Computed properties of YScInN3 (Cmcm)

YScInN3 was built from YScInN3 (I4mm; itself made from ScN by substitution) by rearranging the Sc and In atoms into a pattern of space group Cmcm.

How was it computed?
Structure relaxed by PBE in the program VASP. Relaxed separately: the machine-learned potential PET-OMAD-S.

Computing times, on virtual CPUs of a shared server
Method | k-points | One run
PBE (VASP) | 5×5×5 | 5.6 min on 1 CPU
PET-OMAD-S | n/a | under 1 s on 1 CPU
One run is the wall time to compute the 12-atom cell from scratch, at fixed geometry with those k-points, plus any analysis of its bands, orbitals and charges, which differs between methods.

What does the calculation predict?
Property | PBE | PET-OMAD-S
Band gap (eV) | 0.97 | n/a
Formation energy (eV/atom) | −1.063 | −1.217
Volume per atom (Å³) | 13.20 | 12.74
Bulk modulus (GPa) | n/a | 167
Harmonic-mean electron mass (m_e) | 0.376 | n/a
Harmonic-mean hole mass (m_e) | 0.40 | n/a

In PBE the gap is indirect; the valence edge is mainly N p; the conduction edge is mainly Y d and Sc d.

What is known of its stability?
At 0 K, PET-OMAD-S finds no imaginary vibration in a supercell of 48 atoms.

Where are the atoms?
data_YScInN3
_symmetry_space_group_name_H-M 'Cmcm'
_symmetry_Int_Tables_number 63
_cell_length_a 4.754
_cell_length_b 14.08
_cell_length_c 4.732
_cell_angle_alpha 90
_cell_angle_beta 90
_cell_angle_gamma 90
loop_
_atom_site_label
_atom_site_fract_x
_atom_site_fract_y
_atom_site_fract_z
N1 0 0.4219 0.25
N2 0 0.0809 0.25
N3 0 0.7383 0.25
Sc1 0 0.5791 0.25
In1 0 0.0812 0.75
Y1 0 0.2502 0.25

Y has 6 N at 2.37 to 2.42 Å; Sc has 6 N at 2.21 to 2.38 Å; In has 6 N at 2.28 to 2.54 Å.